Crystal record: NbCr2Mn3Ru6 (C2/m)

NbCr2Mn3Ru6 was built from NbMnRu2 (P4/mmm) by replacing 66.7% of the Nb by Cr in an ordered pattern.

Structure relaxed by PBEsol in our DFT code. Also run on that structure: the hybrid HSE06 (our DFT code), r2SCAN (VASP) and LDA (VASP).

Computing times, on virtual CPUs of a shared Intel Xeon server
Method | k-points | One run
PBEsol (our DFT code) | 7×7×5 | 2.4 min on 12 CPUs
LDA (VASP) | 7×7×5 | not given
r2SCAN (VASP) | 7×7×5 | not given
HSE06 (our DFT code) | 7×7×5 | 5.4 min on 16 CPUs
PBEsol+DMFT (w2dynamics) | 8×8×6 | not given
One run is the wall time to compute the 12-atom cell from scratch, at fixed geometry with those k-points, plus any analysis of its bands, orbitals and charges, which differs between methods. DMFT's k-points and times are for primitive cells, which can have fewer atoms, and one run covers its bands and all the iterations of its loop.

The formation energy's elemental references include antiferromagnetic fcc Mn. HSE06 tends to make a metal's bands too wide and its moments too large, so a GGA is often nearer to measurement. The density of states is a broadened average over interpolated bands, and can be 20% or more from the value at the Fermi level itself. Bulk NbCr2Mn3Ru6 was computed with parallel spins. At its relaxed geometry under PBEsol, one antiparallel start ends about 95 meV per magnetic atom higher, and no other order was tried.

Monoclinic, C2/m (No. 12), with a = 8.468 Å, b = 5.963 Å, c = 6.671 Å, β = 108.4°
Mn 2c (0, 0, 1/2), 4i (0.663, 0, 0.166)
Cr 4i (0.150, 0, 0.162)
Nb 2d (0, 1/2, 1/2)
Ru 8j (0.409, 0.251, 0.161), 4f (1/4, 1/4, 1/2)

Property | Method and value
Formation energy (eV/atom) | PBEsol gives 0.083
Spin moment per atom (μB) | PBEsol gives 1.13, HSE06 gives 1.28, r2SCAN gives 1.21, LDA gives 1.09
Volume per atom (Å³) | PBEsol gives 13.32
Density of states within 0.4 eV of E_F (states/eV per atom) | PBEsol gives 0.95, HSE06 gives 0.49, r2SCAN gives 0.74, LDA gives 1.12

It has no band gap in PBEsol, and the states at the Fermi level are mainly Ru d and Cr d. It has none in HSE06 either. Dynamical mean-field theory (PBEsol+DMFT in w2dynamics; U = 4.5 eV and J = 0.7 eV on Cr d; U = 6 eV and J = 0.76 eV on Mn d; U = 3 eV and J = 0.48 eV on Nb d; U = 4.7 eV and J = 0.62 eV on Ru d) describes the paramagnet at 600 K. Such results depend on U and J. The paramagnet is a bad metal, in which d electrons of Mn scatter too strongly to form quasiparticles, so it has no mass enhancement. It has unscreened d moments of up to 3.3 μB.

In PBEsol it is unstable against its elements.